Hexagonal HfSc3 from first principles

HfSc3 was built from HfZr3 (P-6m2; itself made from Zr by substitution) by replacing Zr by Sc.

How was it computed?
We optimised the atoms and lattice with plane-wave PBEsol in Quantum ESPRESSO, keeping the symmetry. For comparison we relaxed it with the machine-learned potential PET-OMAD-S, r2SCAN (VASP) and RPBE (VASP).

Computing times, on virtual CPUs of a shared server
Method | k-points | One run
PBEsol (Quantum ESPRESSO) | 13×13×4 | 92 s on 4 CPUs
RPBE (VASP) | 13×13×4 | not given
r2SCAN (VASP) | 13×13×4 | not given
PET-OMAD-S | n/a | under 1 s on 1 CPU
One run is the wall time to compute the 4-atom cell from scratch, at fixed geometry with those k-points, plus any analysis of its bands, orbitals and charges, which differs between methods.

The density of states is a broadened average over interpolated bands, and can be 20% or more from the value at the Fermi level itself.

What does the calculation predict?
Property | Method and value
Formation energy (eV/atom) | PBEsol gives 0.009, PET-OMAD-S gives 0.004, r2SCAN gives 0.015, RPBE gives 0.012
Volume per atom (Å³) | PBEsol gives 22.96, PET-OMAD-S gives 22.91, r2SCAN gives 24.10, RPBE gives 24.77
Bulk modulus (GPa) | PET-OMAD-S gives 57
Density of states at E_F (states/eV per atom) | PBEsol gives 1.77, r2SCAN gives 1.73, RPBE gives 1.87
Shear modulus (GPa) | PET-OMAD-S gives 30
Debye temperature from elasticity (K) | PET-OMAD-S gives 267
Highest phonon at Γ (cm⁻¹) | PET-OMAD-S gives 174

It has no band gap in PBEsol, and the states at the Fermi level are mainly Sc d.

What is known of its stability?
At 0 K, local-orbital LDA in the program SIESTA finds no imaginary vibration at the zone centre.

Where are the atoms?
data_HfSc3
_symmetry_space_group_name_H-M 'P-6m2'
_symmetry_Int_Tables_number 187
_cell_length_a 3.235
_cell_length_b 3.235
_cell_length_c 10.132
_cell_angle_alpha 90
_cell_angle_beta 90
_cell_angle_gamma 120
loop_
_atom_site_label
_atom_site_fract_x
_atom_site_fract_y
_atom_site_fract_z
Sc1 0.3333 0.6667 0.2434
Sc2 0.6667 0.3333 0.5
Hf1 0.6667 0.3333 0